Relaxed structures: ZrTi2Al2

In ZrTi2Al2, every Ti atom was replaced by V or Nb. Each began in the structure of ZrTi2Al2, and the atoms and the lattice relaxed within its symmetry.

ZrTi2Al2 (P4/mbm), relaxed in PBEsol (our DFT code):
{"group": "P4/mbm", "cell": {"a": 7.453, "c": 3.138}, "sites": [["Al", "4g", 0.122, 0.378, 0], ["Ti", "4h", 0.1756, 0.6756, 0.5], ["Zr", "2a", 0, 0, 0]]}

ZrTi2Al2 (P4/mbm), relaxed in vdW-DF2 (VASP):
{"group": "P4/mbm", "cell": {"a": 7.585, "c": 3.22}, "sites": [["Al", "4g", 0.1215, 0.3785, 0], ["Ti", "4h", 0.1762, 0.6762, 0.5], ["Zr", "2a", 0, 0, 0]]}

ZrTi2Al2 (P4/mbm), relaxed in r2SCAN+SOC (our DFT code):
{"group": "P4/mbm", "cell": {"a": 7.493, "c": 3.176}, "sites": [["Al", "4g", 0.1216, 0.3784, 0], ["Ti", "4h", 0.1757, 0.6757, 0.5], ["Zr", "2a", 0, 0, 0]]}

ZrTi2Al2 (P4/mbm), relaxed in HSE06 (our DFT code):
{"group": "P4/mbm", "cell": {"a": 7.463, "c": 3.175}, "sites": [["Al", "4g", 0.1219, 0.3781, 0], ["Ti", "4h", 0.1753, 0.6753, 0.5], ["Zr", "2a", 0, 0, 0]]}

ZrV2Al2 (P4/mbm), relaxed in PBEsol (our DFT code):
{"group": "P4/mbm", "cell": {"a": 7.175, "c": 3.078}, "sites": [["Al", "4g", 0.124, 0.376, 0], ["V", "4h", 0.1729, 0.6729, 0.5], ["Zr", "2a", 0, 0, 0]]}

ZrV2Al2 (P4/mbm), relaxed in vdW-DF2 (VASP):
{"group": "P4/mbm", "cell": {"a": 7.287, "c": 3.184}, "sites": [["Al", "4g", 0.1235, 0.3765, 0], ["V", "4h", 0.1735, 0.6735, 0.5], ["Zr", "2a", 0, 0, 0]]}

ZrV2Al2 (P4/mbm), relaxed in r2SCAN+SOC (our DFT code):
{"group": "P4/mbm", "cell": {"a": 7.201, "c": 3.11}, "sites": [["Al", "4g", 0.1236, 0.3764, 0], ["V", "4h", 0.1731, 0.6731, 0.5], ["Zr", "2a", 0, 0, 0]]}

ZrV2Al2 (P4/mbm), relaxed in HSE06 (our DFT code):
{"group": "P4/mbm", "cell": {"a": 7.111, "c": 3.152}, "sites": [["Al", "4g", 0.1239, 0.3761, 0], ["V", "4h", 0.1728, 0.6728, 0.5], ["Zr", "2a", 0, 0, 0]]}

ZrNb2Al2 (P4/mbm), relaxed in PBEsol (our DFT code):
{"group": "P4/mbm", "cell": {"a": 7.185, "c": 3.435}, "sites": [["Al", "4g", 0.1232, 0.3768, 0], ["Nb", "4h", 0.1741, 0.6741, 0.5], ["Zr", "2a", 0, 0, 0]]}

ZrNb2Al2 (P4/mbm), relaxed in vdW-DF2 (VASP):
{"group": "P4/mbm", "cell": {"a": 7.331, "c": 3.527}, "sites": [["Al", "4g", 0.1227, 0.3773, 0], ["Nb", "4h", 0.1744, 0.6744, 0.5], ["Zr", "2a", 0, 0, 0]]}

ZrNb2Al2 (P4/mbm), relaxed in r2SCAN+SOC (our DFT code):
{"group": "P4/mbm", "cell": {"a": 7.237, "c": 3.457}, "sites": [["Al", "4g", 0.1228, 0.3772, 0], ["Nb", "4h", 0.174, 0.674, 0.5], ["Zr", "2a", 0, 0, 0]]}

ZrNb2Al2 (P4/mbm), relaxed in HSE06 (our DFT code):
{"group": "P4/mbm", "cell": {"a": 7.215, "c": 3.444}, "sites": [["Al", "4g", 0.1231, 0.3769, 0], ["Nb", "4h", 0.1738, 0.6738, 0.5], ["Zr", "2a", 0, 0, 0]]}

ZrV2Al2 (P4/mbm), held on the lattice of ZrTi2Al2, relaxed in r2SCAN (our DFT code):
{"group": "P4/mbm", "cell": {"a": 7.494, "c": 3.174}, "sites": [["Al", "4g", 0.1233, 0.3767, 0], ["V", "4h", 0.1734, 0.6734, 0.5], ["Zr", "2a", 0, 0, 0]]}

ZrV2Al2 (P4/mbm), held on the lattice of ZrTi2Al2, relaxed in PBEsol (our DFT code):
{"group": "P4/mbm", "cell": {"a": 7.453, "c": 3.138}, "sites": [["Al", "4g", 0.1238, 0.3762, 0], ["V", "4h", 0.1732, 0.6732, 0.5], ["Zr", "2a", 0, 0, 0]]}

ZrV2Al2 (P4/mbm), held on the lattice of ZrTi2Al2, relaxed in vdW-DF2 (VASP):
{"group": "P4/mbm", "cell": {"a": 7.584, "c": 3.221}, "sites": [["Al", "4g", 0.1231, 0.3769, 0], ["V", "4h", 0.1741, 0.6741, 0.5], ["Zr", "2a", 0, 0, 0]]}

ZrV2Al2 (P4/mbm), held on the lattice of ZrTi2Al2, relaxed in r2SCAN+SOC (our DFT code):
{"group": "P4/mbm", "cell": {"a": 7.493, "c": 3.176}, "sites": [["Al", "4g", 0.1233, 0.3767, 0], ["V", "4h", 0.1734, 0.6734, 0.5], ["Zr", "2a", 0, 0, 0]]}

ZrV2Al2 (P4/mbm), held on the lattice of ZrTi2Al2, relaxed in HSE06 (our DFT code):
{"group": "P4/mbm", "cell": {"a": 7.463, "c": 3.175}, "sites": [["Al", "4g", 0.1235, 0.3765, 0], ["V", "4h", 0.1734, 0.6734, 0.5], ["Zr", "2a", 0, 0, 0]]}
